Relaxed structures from a DFT study of Ru on Be's site in BeO (P63mc)

They can include metastable forms and reference structures, such as a clean host or a free molecule. Learned potentials proposed many of the starting structures, and made any amorphous part.

A periodic cell (Be51O52Ru, charge -3, net moment 1 μB), relaxed in DD-RSH-CAM:
104
Lattice="6.7271 6.991 0 -2.6908 9.3213 0 4.0363 2.3303 8.741" pbc="T T T"
Be -1.456 8.662 0.035
Ru 0.224 1.389 0.073
Be 5.798 6.536 0.133
Be -0.283 10.964 0.086
O 1.356 3.893 1.693
O 4.038 3.872 1.66
O 0.014 6.186 1.667
O 2.702 6.209 1.662
O 5.393 6.209 1.722
O -1.294 8.451 1.733
O 1.352 8.526 1.665
O 4.02 8.534 1.658
O 0.08 10.878 1.72
O 2.719 10.866 1.663
O 5.382 10.891 1.659
O 4.028 13.202 1.663
Be -1.406 10.113 1.923
O 6.634 8.609 2.086
Be 2.696 3.09 2.207
Be 1.361 5.43 2.181
Be 4.05 5.427 2.159
Be 0.021 7.741 2.202
Be 2.691 7.759 2.174
Be 1.362 10.079 2.181
Be 4.056 10.084 2.174
Be 2.689 12.42 2.175
Be 5.384 12.428 2.176
Be 4.058 14.762 2.215
Be 5.358 7.765 2.272
Be 6.723 10.13 2.261
O 1.351 5.444 3.836
O 4.03 5.419 3.841
O 2.689 7.761 3.838
O 1.356 10.069 3.831
O 4.051 10.081 3.831
O 2.691 12.416 3.83
O 5.386 12.429 3.826
O 4.037 14.755 3.845
O 2.686 3.103 3.857
O 0.018 7.745 3.859
O 5.327 7.737 3.922
O 8.084 7.744 3.933
O 6.721 10.159 3.916
Be 2.69 10.838 4.343
Be 4.055 13.214 4.346
Be 1.339 3.897 4.389
Be 4.026 3.873 4.383
Be 2.689 6.211 4.364
Be 5.377 6.2 4.39
Be 1.345 8.53 4.375
Be 4.026 8.531 4.408
Be 6.741 8.533 4.356
Be -0.02 10.838 4.373
Be 5.374 10.882 4.403
Be 6.731 13.2 4.382
Be 5.391 15.549 4.381
O 2.681 10.814 5.941
O 4.081 13.221 5.937
O 4.037 3.876 6.019
O 2.668 6.223 5.985
O 5.402 6.207 6.007
O 1.336 8.526 6.014
O 4.018 8.529 6.042
O 9.422 8.514 6
O 6.71 8.552 6.029
O 5.35 10.874 6.03
O 8.043 10.896 5.997
O 6.734 13.197 6.016
O 5.39 15.505 6.022
Be 2.768 12.378 6.436
Be 1.331 10.087 6.55
Be 4.033 5.478 6.556
Be 2.675 7.766 6.575
Be 5.387 7.76 6.587
Be 8.059 7.751 6.602
Be 4.016 10.088 6.606
Be 6.702 10.091 6.573
Be 9.352 10.053 6.553
Be 5.382 12.421 6.609
Be 8.073 12.423 6.56
Be 4.046 14.741 6.552
Be 6.718 14.746 6.564
O 3.134 12.19 7.891
O 3.998 5.777 8.077
O 9.045 9.937 8.053
O 6.726 5.424 8.18
O 7.939 7.652 8.167
O 2.638 7.81 8.214
O 5.383 7.782 8.222
O 4.067 10.02 8.217
O 6.653 10.082 8.209
O 5.521 12.383 8.196
O 8.097 12.431 8.2
O 6.724 14.742 8.208
O 8.075 17.036 8.167
Be 5.353 6.173 8.739
Be 4.042 8.538 8.736
Be 6.74 8.512 8.707
Be 8.005 10.837 8.71
Be 5.352 10.872 8.718
Be 6.738 13.182 8.731
Be 9.414 13.248 8.72
Be 5.354 15.53 8.713
Be 8.045 15.553 8.734

A periodic cell (Be51O52Ru, charge -4), relaxed in DD-RSH-CAM:
104
Lattice="6.7271 6.991 0 -2.6908 9.3213 0 4.0363 2.3303 8.741" pbc="T T T"
Be 1.341 3.788 0.005
Be 5.422 6.248 0.015
Be 2.663 10.842 0.007
Be 1.388 13.239 0.022
Be 4.005 13.164 0.018
Be -0.088 10.983 0.089
O 4.038 8.517 1.643
Be -1.315 10.032 1.641
O 1.369 3.878 1.688
O 4.072 3.897 1.689
O 0.017 6.172 1.671
O 2.705 6.207 1.664
O 5.397 6.216 1.695
O 1.343 8.51 1.657
O 2.72 10.839 1.662
O 0.135 10.92 1.74
O 5.399 10.875 1.653
O 4.034 13.159 1.699
O -1.308 8.412 1.825
O 6.713 8.586 1.941
Be 2.71 3.093 2.223
Be 1.358 5.416 2.183
Be 4.067 5.45 2.192
Be 0.004 7.727 2.24
Be 2.698 7.76 2.187
Be 5.425 7.77 2.231
Be 1.351 10.063 2.202
Be 4.083 10.061 2.151
Be 6.751 10.086 2.24
Be 2.703 12.395 2.213
Be 5.388 12.408 2.196
Be 4.065 14.745 2.223
O 4.119 10.04 3.75
O 2.686 3.108 3.847
O 1.352 5.427 3.842
O 4.042 5.452 3.818
O 2.711 7.752 3.834
O 1.318 10.027 3.792
O 0.017 7.709 3.879
O 5.386 7.735 3.892
O 6.741 10.122 3.899
O 2.689 12.379 3.857
O 5.381 12.405 3.85
O 4.025 14.727 3.877
O 8.094 7.742 4.03
Be 4.017 3.889 4.344
Be 2.705 10.718 4.296
Be 1.348 3.876 4.395
Be 2.689 6.211 4.378
Be 5.401 6.202 4.399
Be 1.35 8.509 4.446
Be 4.056 8.511 4.409
Be 6.778 8.511 4.382
Be 0 10.827 4.381
Be 5.383 10.847 4.381
Be 4.028 13.184 4.383
Be 6.725 13.181 4.405
Be 5.404 15.544 4.391
O 2.755 10.269 5.703
O 3.935 4.032 5.897
O 2.651 6.208 5.999
O 5.433 6.201 6.03
O 1.304 8.338 6.012
O 9.472 8.571 6.016
O 5.347 10.84 6.021
O 8.034 10.882 6.015
O 6.68 13.135 6.042
O 4.069 13.25 6.001
O 4.11 8.401 6.052
O 6.748 8.545 6.075
O 5.415 15.519 6.063
Be 4.01 9.985 6.523
Be 2.68 3.117 6.563
Be 4.009 5.508 6.575
Be 2.655 7.75 6.561
Be 5.426 7.728 6.61
Be 8.14 7.775 6.566
Be 6.705 10.089 6.577
Be 5.325 12.39 6.592
Be 8.051 12.414 6.561
Be 2.634 12.917 6.622
Be 6.735 14.713 6.576
Be 4.087 14.788 6.606
Be 1.515 10.438 6.655
O 2.282 11.659 7.229
O 3.982 5.748 8.117
O 9.164 10.001 8.115
O 6.833 5.546 8.225
O 2.65 7.796 8.229
O 5.411 7.792 8.245
O 8.076 7.763 8.233
O 4.015 10.053 8.202
O 6.656 10.11 8.221
O 5.359 12.418 8.219
O 8.056 12.421 8.209
O 6.713 14.702 8.242
O 7.971 16.943 8.275
Ru 4.529 3.627 8.629
Be 2.574 10.936 8.614
Be 4.03 8.537 8.738
Be 6.732 8.541 8.736
Be 8.04 10.846 8.725
Be 5.301 10.868 8.738
Be 9.41 13.241 8.738

A periodic cell (Be51O52Ru, charge +2), relaxed in HSE06:
104
Lattice="6.7271 6.991 0 -2.6908 9.3213 0 4.0363 2.3303 8.741" pbc="T T T"
Be 1.431 3.982 0.043
Be 5.325 6.089 0.044
Be 0.01 6.208 0.007
Be 2.687 6.226 0.005
Be -1.301 8.417 0.046
Be 1.334 8.534 0.007
Be 3.904 8.567 0.046
Be 0.136 10.882 0.044
Be 2.711 10.879 0.004
Be 5.305 10.984 0.046
Be 1.344 13.182 0.005
Be 4.022 13.216 0.004
O 4.035 13.208 1.65
O 1.349 3.885 1.656
O 4.033 3.876 1.671
O 0.002 6.212 1.651
O 2.691 6.217 1.653
O 5.375 6.209 1.656
O -1.345 8.536 1.655
O 1.343 8.542 1.651
O 4.031 8.545 1.655
O 6.727 8.543 1.73
O 0.006 10.869 1.656
O 2.699 10.872 1.65
O 5.381 10.881 1.655
Be 2.679 3.094 2.181
Be 4.023 5.448 2.176
Be 1.343 5.451 2.195
Be 0.01 7.758 2.202
Be 2.678 7.767 2.199
Be 5.351 7.754 2.225
Be -1.32 10.073 2.225
Be 1.36 10.084 2.195
Be 4.037 10.099 2.203
Be 6.723 10.13 2.225
Be 2.71 12.415 2.166
Be 5.387 12.441 2.198
Be 4.038 14.752 2.2
O 2.693 3.105 3.847
O 1.344 5.439 3.831
O 4.035 5.429 3.846
O 0.001 7.764 3.84
O 2.689 7.767 3.836
O 5.377 7.763 3.843
O 8.077 7.76 3.843
O 1.348 10.091 3.831
O 4.039 10.094 3.836
O 6.726 10.102 3.842
O 2.69 12.426 3.843
O 5.384 12.428 3.835
O 4.04 14.758 3.832
Be 4.038 3.879 4.103
Be 1.328 3.899 4.361
Be 2.671 6.225 4.357
Be 5.401 6.218 4.361
Be 1.343 8.539 4.371
Be 4.032 8.542 4.374
Be 6.728 8.544 4.374
Be 0.005 10.849 4.361
Be 2.691 10.85 4.355
Be 5.376 10.878 4.374
Be 4.056 13.213 4.355
Be 6.727 13.208 4.371
Be 5.387 15.526 4.376
O 2.681 6.227 6.001
O 5.398 6.22 6.003
O 1.34 8.549 6.024
O 4.038 8.538 6.022
O 6.731 8.547 6.021
O 9.411 8.525 6.003
O 2.691 10.855 6
O 5.375 10.875 6.021
O 8.056 10.883 6.002
O 4.055 13.206 6.001
O 6.736 13.205 6.024
O 5.379 15.525 6.026
O 4.035 3.881 6.346
Be 4.037 5.541 6.463
Be 8.058 7.745 6.545
Be 2.681 7.788 6.544
Be 5.391 7.782 6.543
Be 9.324 10.044 6.462
Be 1.341 10.091 6.539
Be 4.045 10.079 6.543
Be 6.707 10.097 6.543
Be 2.783 12.372 6.461
Be 5.407 12.424 6.544
Be 8.072 12.434 6.54
Be 4.044 14.753 6.541
Be 6.728 14.756 6.552
O 6.711 5.412 8.218
O 4.04 5.685 8.156
O 8.047 7.725 8.212
O 2.67 7.806 8.207
O 5.4 7.79 8.205
O 9.198 9.971 8.154
O 4.047 10.068 8.204
O 6.695 10.098 8.204
O 2.906 12.304 8.156
O 5.429 12.423 8.208
O 8.104 12.418 8.213
O 6.727 14.757 8.215
O 8.063 17.117 8.214
Ru 4.033 3.881 8.487

A periodic cell (Be51O52Ru, charge +2), relaxed in DD-RSH-CAM:
104
Lattice="6.7271 6.991 0 -2.6908 9.3213 0 4.0363 2.3303 8.741" pbc="T T T"
Be 1.43 3.985 0.041
Be 5.325 6.089 0.042
Be 0.011 6.209 0.008
Be 2.686 6.226 0.004
Be -1.299 8.416 0.046
Be 1.335 8.533 0.008
Be 3.902 8.566 0.045
Be 0.138 10.883 0.042
Be 2.708 10.879 0.004
Be 5.304 10.985 0.046
Be 1.346 13.184 0.003
Be 4.023 13.213 0.003
O 4.035 13.208 1.65
O 1.349 3.885 1.655
O 4.033 3.877 1.668
O 0.002 6.212 1.653
O 2.69 6.216 1.653
O 5.375 6.209 1.655
O -1.345 8.536 1.655
O 1.344 8.541 1.653
O 4.03 8.545 1.655
O 6.726 8.543 1.717
O 0.006 10.868 1.655
O 2.699 10.871 1.65
O 5.381 10.882 1.656
Be 2.68 3.095 2.174
Be 4.022 5.448 2.171
Be 1.342 5.451 2.195
Be 0.011 7.759 2.201
Be 2.678 7.766 2.199
Be 5.351 7.754 2.226
Be -1.32 10.074 2.225
Be 1.36 10.083 2.195
Be 4.036 10.099 2.202
Be 6.723 10.13 2.226
Be 2.709 12.415 2.161
Be 5.386 12.442 2.199
Be 4.037 14.75 2.199
O 2.695 3.106 3.841
O 1.344 5.439 3.832
O 4.035 5.427 3.841
O 0.002 7.764 3.84
O 2.689 7.765 3.836
O 5.376 7.761 3.841
O 8.079 7.76 3.842
O 1.348 10.092 3.832
O 4.038 10.095 3.836
O 6.727 10.104 3.841
O 2.687 12.428 3.839
O 5.383 12.429 3.836
O 4.039 14.758 3.833
Be 4.038 3.879 4.093
Be 1.329 3.899 4.36
Be 2.672 6.224 4.358
Be 5.4 6.217 4.361
Be 1.343 8.539 4.37
Be 4.031 8.542 4.373
Be 6.728 8.544 4.37
Be 0.006 10.851 4.36
Be 2.691 10.851 4.355
Be 5.375 10.878 4.373
Be 4.055 13.212 4.354
Be 6.726 13.207 4.37
Be 5.388 15.526 4.374
O 2.684 6.226 6.003
O 5.394 6.219 6.003
O 1.34 8.55 6.024
O 4.037 8.539 6.022
O 6.73 8.546 6.019
O 9.411 8.529 6.003
O 2.692 10.859 6.001
O 5.377 10.874 6.022
O 8.06 10.88 6.002
O 4.052 13.204 6.002
O 6.736 13.203 6.024
O 5.378 15.525 6.025
O 4.035 3.881 6.375
Be 4.037 5.541 6.471
Be 8.058 7.745 6.543
Be 2.681 7.789 6.545
Be 5.39 7.783 6.542
Be 9.324 10.044 6.469
Be 1.342 10.092 6.539
Be 4.046 10.08 6.544
Be 6.707 10.096 6.543
Be 2.783 12.372 6.467
Be 5.407 12.423 6.544
Be 8.073 12.433 6.54
Be 4.043 14.753 6.539
Be 6.728 14.756 6.552
O 6.712 5.414 8.218
O 4.04 5.671 8.163
O 8.049 7.728 8.212
O 2.671 7.803 8.209
O 5.4 7.789 8.206
O 9.209 9.977 8.16
O 4.047 10.068 8.207
O 6.696 10.099 8.206
O 2.898 12.309 8.161
O 5.427 12.424 8.209
O 8.101 12.42 8.215
O 6.727 14.757 8.215
O 8.064 17.114 8.215
Ru 4.034 3.884 8.486

A periodic cell (Be51O52Ru, charge +3, atomic moments summing to 0.9 μB), relaxed in r2SCAN:
104
Lattice="6.7271 6.991 0 -2.6908 9.3213 0 4.0363 2.3303 8.741" pbc="T T T"
Be 0.011 6.21 0.013
Be 2.682 6.228 0.012
Be 1.324 8.537 0.013
Be 2.696 10.89 0.009
Be 1.353 13.186 0.009
Be 4.028 13.201 0.008
Be 1.468 3.989 0.066
Be 5.335 6.021 0.075
Be -1.307 8.39 0.063
Be 3.843 8.608 0.077
Be 0.152 10.916 0.066
Be 5.276 10.994 0.062
O 1.352 3.889 1.665
O 4.033 3.879 1.686
O 0.002 6.216 1.653
O 2.69 6.22 1.656
O 5.373 6.206 1.665
O -1.346 8.537 1.655
O 1.341 8.545 1.654
O 4.024 8.548 1.664
O 6.731 8.549 1.662
O 0.007 10.874 1.665
O 2.7 10.873 1.652
O 5.379 10.884 1.655
O 4.038 13.21 1.652
Be 2.676 3.095 2.188
Be 1.34 5.462 2.203
Be 4.012 5.453 2.182
Be 5.315 7.738 2.236
Be 0.015 7.758 2.21
Be 2.665 7.766 2.212
Be -1.299 10.058 2.22
Be 1.365 10.083 2.202
Be 4.033 10.105 2.216
Be 6.717 10.16 2.221
Be 2.719 12.413 2.166
Be 5.39 12.45 2.205
Be 4.042 14.747 2.212
O 1.343 5.442 3.836
O 0 7.769 3.843
O 2.69 7.769 3.842
O 5.384 7.769 3.833
O 8.07 7.765 3.831
O 1.348 10.094 3.835
O 4.038 10.097 3.84
O 6.724 10.098 3.83
O 2.694 12.427 3.848
O 5.385 12.429 3.838
O 4.041 14.759 3.836
O 2.692 3.107 3.864
O 4.037 5.437 3.853
Be 4.046 3.884 4.034
Be 1.315 3.908 4.347
Be 0.004 10.838 4.347
Be 2.667 6.231 4.357
Be 5.409 6.221 4.359
Be 1.342 8.54 4.374
Be 4.031 8.547 4.377
Be 6.729 8.548 4.375
Be 2.692 10.849 4.355
Be 5.373 10.881 4.375
Be 4.062 13.215 4.355
Be 6.724 13.213 4.374
Be 5.388 15.528 4.376
O 2.682 6.227 6.008
O 5.401 6.224 6.004
O 4.04 8.54 6.022
O 9.412 8.528 6.005
O 1.342 8.552 6.028
O 6.732 8.55 6.021
O 2.69 10.861 6.006
O 5.377 10.878 6.022
O 8.056 10.886 6.003
O 4.054 13.212 6.006
O 6.735 13.208 6.028
O 5.382 15.532 6.025
Be 2.608 3.062 6.313
O 4.028 3.882 6.365
Be 4.041 5.555 6.419
Be 2.792 12.373 6.422
Be 8.054 7.747 6.545
Be 2.683 7.793 6.542
Be 5.392 7.788 6.544
Be 1.345 10.087 6.536
Be 4.049 10.081 6.542
Be 6.701 10.096 6.544
Be 5.408 12.426 6.544
Be 8.066 12.442 6.536
Be 4.053 14.762 6.54
Be 6.729 14.761 6.55
O 6.724 5.426 8.222
O 4.062 5.654 8.168
O 8.049 7.736 8.215
O 2.681 7.795 8.206
O 5.392 7.782 8.207
O 9.185 9.962 8.211
O 4.04 10.081 8.204
O 6.695 10.097 8.206
O 2.882 12.345 8.168
O 5.411 12.425 8.21
O 8.101 12.418 8.215
O 6.729 14.76 8.217
O 8.065 17.116 8.215
Ru 3.977 3.858 8.461

A periodic cell (Be51O52Ru, charge +3, atomic moments summing to 0.9 μB), relaxed in r2SCAN:
104
Lattice="6.7271 6.991 0 -2.6908 9.3213 0 4.0363 2.3303 8.741" pbc="T T T"
Be 0.01 6.212 0.014
Be 2.696 6.238 0.011
Be 1.327 8.535 0.011
Be 2.696 10.884 0.007
Be 1.359 13.189 0.011
Be 4.019 13.212 0.007
Be 1.496 4.014 0.071
Be 5.345 6.062 0.065
Be -1.316 8.389 0.065
Be 3.881 8.588 0.059
Be 0.154 10.902 0.058
Be 5.246 11.014 0.073
O 1.355 3.891 1.662
O 4.033 3.88 1.677
O 0.003 6.215 1.653
O 2.693 6.219 1.657
O 5.375 6.209 1.664
O -1.345 8.535 1.659
O 1.344 8.542 1.651
O 4.029 8.549 1.652
O 6.726 8.541 1.662
O 0.008 10.872 1.655
O 2.699 10.873 1.65
O 5.376 10.886 1.66
O 4.034 13.209 1.652
Be 2.685 3.094 2.192
Be 4.02 5.449 2.183
Be 1.342 5.467 2.204
Be 5.322 7.746 2.221
Be 0.015 7.758 2.21
Be 2.673 7.768 2.205
Be -1.292 10.061 2.22
Be 1.366 10.079 2.2
Be 4.03 10.101 2.216
Be 6.722 10.18 2.234
Be 2.713 12.415 2.171
Be 5.386 12.456 2.21
Be 4.041 14.748 2.211
O 1.343 5.441 3.835
O 0.001 7.766 3.843
O 2.691 7.771 3.838
O 5.385 7.768 3.829
O 8.072 7.765 3.829
O 1.347 10.093 3.831
O 4.039 10.095 3.839
O 6.726 10.098 3.83
O 5.384 12.429 3.838
O 4.042 14.759 3.836
O 2.693 3.106 3.855
O 4.035 5.431 3.866
O 2.689 12.428 3.853
Be 4.039 3.877 4.099
Be 2.661 6.236 4.348
Be 5.413 6.226 4.349
Be 1.326 3.903 4.358
Be 1.341 8.541 4.374
Be 4.033 8.545 4.376
Be 6.73 8.545 4.375
Be 0.005 10.845 4.356
Be 2.69 10.846 4.353
Be 5.372 10.88 4.378
Be 4.06 13.214 4.355
Be 6.724 13.211 4.377
Be 5.39 15.528 4.377
O 2.68 6.226 6.006
O 5.4 6.223 6.005
O 1.343 8.548 6.027
O 4.041 8.536 6.024
O 6.733 8.549 6.021
O 9.41 8.525 6.002
O 2.689 10.855 6.004
O 5.375 10.874 6.024
O 8.057 10.883 6.003
O 4.052 13.209 6.008
O 6.737 13.206 6.03
O 5.379 15.53 6.029
O 4.033 3.889 6.333
Be 4.039 5.538 6.335
Be 2.586 3.045 6.42
Be 2.791 12.366 6.42
Be 8.057 7.747 6.547
Be 2.683 7.794 6.544
Be 5.393 7.79 6.545
Be 1.34 10.085 6.538
Be 4.046 10.078 6.543
Be 6.704 10.098 6.542
Be 5.408 12.424 6.541
Be 8.065 12.435 6.537
Be 4.053 14.757 6.538
Be 6.729 14.758 6.55
O 6.715 5.417 8.222
O 4.045 5.696 8.202
O 8.056 7.74 8.219
O 2.674 7.803 8.209
O 5.401 7.792 8.21
O 9.238 9.972 8.164
O 4.04 10.078 8.206
O 6.704 10.101 8.206
O 2.864 12.31 8.163
O 5.414 12.423 8.207
O 8.104 12.42 8.216
O 6.727 14.756 8.217
O 8.064 17.105 8.216
Ru 4.025 3.94 8.441

A periodic cell (Be51O52Ru, charge -3, atomic moments summing to 0.9 μB), relaxed in r2SCAN:
104
Lattice="6.7271 6.991 0 -2.6908 9.3213 0 4.0363 2.3303 8.741" pbc="T T T"
Ru 0.256 1.445 0.049
Be 5.42 6.285 0.01
Be -0.173 10.929 0.045
Be 2.706 10.876 0.002
Be 1.29 3.416 0.109
Be -1.5 8.685 0.051
O 1.371 3.877 1.723
O 4.049 3.883 1.667
O 0.021 6.193 1.663
O 2.706 6.218 1.661
O 5.37 6.208 1.693
O -1.307 8.466 1.72
O 1.354 8.535 1.665
O 4.023 8.549 1.658
O 0.107 10.879 1.731
O 2.731 10.878 1.667
O 5.39 10.899 1.657
O 4.033 13.214 1.662
Be -1.388 10.131 1.914
O 6.628 8.596 2.074
Be 2.71 3.087 2.221
Be 1.363 5.426 2.158
Be 4.039 5.433 2.185
Be 0.018 7.748 2.189
Be 2.692 7.769 2.174
Be 1.377 10.083 2.191
Be 4.069 10.096 2.179
Be 2.699 12.429 2.183
Be 5.397 12.44 2.173
Be 4.049 14.777 2.198
Be 5.35 7.76 2.252
Be 6.728 10.124 2.258
O 4.033 5.431 3.844
O 1.354 5.453 3.829
O 2.691 7.776 3.832
O 1.368 10.078 3.835
O 4.062 10.092 3.832
O 2.699 12.428 3.834
O 5.392 12.44 3.825
O 4.039 14.773 3.835
O 2.7 3.113 3.868
O 5.332 7.745 3.916
O 0.018 7.756 3.853
O 8.097 7.76 3.917
O 6.723 10.161 3.921
Be 2.701 10.847 4.342
Be 4.062 13.23 4.342
Be 1.345 3.908 4.387
Be 4.035 3.886 4.387
Be 2.686 6.226 4.359
Be 5.385 6.215 4.395
Be 1.348 8.54 4.376
Be 4.033 8.541 4.412
Be 6.747 8.541 4.352
Be -0.006 10.853 4.364
Be 5.38 10.895 4.409
Be 6.737 13.209 4.378
Be 5.398 15.565 4.369
O 2.686 10.824 5.937
O 4.088 13.245 5.935
O 4.044 3.894 6.022
O 2.664 6.242 5.973
O 5.416 6.221 6.005
O 1.341 8.54 6.013
O 4.024 8.544 6.038
O 9.436 8.538 6.001
O 6.739 8.566 6.033
O 5.358 10.894 6.041
O 8.058 10.914 6.003
O 6.732 13.215 6.021
O 5.405 15.54 6.025
Be 2.769 12.396 6.427
Be 1.347 10.102 6.542
Be 2.652 3.096 6.558
Be 4.04 5.51 6.552
Be 2.688 7.78 6.579
Be 5.398 7.773 6.62
Be 8.082 7.78 6.574
Be 4.021 10.099 6.622
Be 6.715 10.111 6.578
Be 5.377 12.445 6.609
Be 8.079 12.444 6.56
Be 4.057 14.77 6.554
Be 6.729 14.764 6.568
O 3.139 12.169 7.877
O 3.974 5.851 8.049
O 9.091 9.969 8.078
O 6.808 5.451 8.166
O 8.068 7.732 8.218
O 2.638 7.846 8.214
O 5.424 7.862 8.196
O 4.063 10.035 8.228
O 6.679 10.128 8.214
O 5.488 12.427 8.222
O 8.091 12.454 8.202
O 6.742 14.763 8.216
O 8.043 17.069 8.17
Be 4.083 8.535 8.721
Be 6.723 8.544 8.716
Be 5.344 10.882 8.725
Be 8.027 10.877 8.722
Be 9.412 13.281 8.725
Be 5.383 15.541 8.735
Be 8.063 15.574 8.737
